Relaxed structures: LaGaSe2

In LaGaSe2, every La atom was replaced by Y, Pr, Sm or Lu. Each began in the structure of LaGaSe2, and the atoms and the lattice relaxed within its symmetry.

YGaSe2 (Pm), relaxed in r2SCAN (VASP):
{"group": "Pm", "cell": {"a": 4.038, "b": 4.08, "c": 5.756, "beta": 109.79}, "sites": [["Ga", "1b", 0.3028, 0.5, 0.4093], ["Se", "1a", 0.7225, 0, 0.425], ["Se", "1b", 0.4359, 0.5, 0.86], ["Y", "1a", 0.0036, 0, 0.0093]]}

PrGaSe2 (Pm), spin-polarized, relaxed in PBEsol (our DFT code):
{"group": "Pm", "cell": {"a": 4.029, "b": 4.172, "c": 5.74, "beta": 110.27}, "sites": [["Ga", "1b", 0.2957, 0.5, 0.4137], ["Pr", "1a", 0.0031, 0, 0.9985], ["Se", "1a", 0.7235, 0, 0.4224], ["Se", "1b", 0.4425, 0.5, 0.869]]}

LuGaSe2 (Pm), relaxed in r2SCAN (VASP):
{"group": "Pm", "cell": {"a": 3.965, "b": 4.024, "c": 5.708, "beta": 109.74}, "sites": [["Ga", "1b", 0.289, 0.5, 0.4061], ["Lu", "1a", 0.0088, 0, 0.0127], ["Se", "1a", 0.7273, 0, 0.4237], ["Se", "1b", 0.4397, 0.5, 0.861]]}

YGaSe2 (Pm), held on the lattice of LaGaSe2, relaxed in PBEsol (our DFT code):
{"group": "Pm", "cell": {"a": 4.134, "b": 4.234, "c": 5.81, "beta": 110.15}, "sites": [["Ga", "1b", 0.2996, 0.5, 0.4096], ["Se", "1a", 0.7161, 0, 0.4188], ["Se", "1b", 0.4445, 0.5, 0.8655], ["Y", "1a", 0.0046, 0, 0.0096]]}

YGaSe2 (Pm), held on the lattice of LaGaSe2, relaxed in r2SCAN (VASP):
{"group": "Pm", "cell": {"a": 4.235, "b": 4.264, "c": 5.885, "beta": 110.01}, "sites": [["Ga", "1b", 0.3142, 0.5, 0.4116], ["Se", "1a", 0.7069, 0, 0.4175], ["Se", "1b", 0.4434, 0.5, 0.8604], ["Y", "1a", 0.0003, 0, 0.0139]]}
